Relaxed structures: InP

In InP, every P atom was replaced by N or Sb. Each began in the structure of InP, and the atoms and the lattice relaxed within its symmetry.

InP (P63mc), relaxed in revPBE (ABINIT):
{"group": "P6_3mc", "cell": {"a": 4.244, "c": 6.959}, "sites": [["In", "2b", "1/3", "2/3", 0.9995], ["P", "2b", "1/3", "2/3", 0.3745]]}

InP (P63mc), relaxed in PBE+D3(BJ) (CP2K):
{"group": "P6_3mc", "cell": {"a": 4.172, "c": 6.857}, "sites": [["In", "2b", "1/3", "2/3", 0.9999], ["P", "2b", "1/3", "2/3", 0.3741]]}

InN (P63mc), relaxed in revPBE (ABINIT):
{"group": "P6_3mc", "cell": {"a": 3.609, "c": 5.833}, "sites": [["In", "2b", "1/3", "2/3", 0.9976], ["N", "2b", "1/3", "2/3", 0.3764]]}

InSb (P63mc), relaxed in revPBE (ABINIT):
{"group": "P6_3mc", "cell": {"a": 4.735, "c": 7.787}, "sites": [["In", "2b", "1/3", "2/3", 0.9999], ["Sb", "2b", "1/3", "2/3", 0.3741]]}
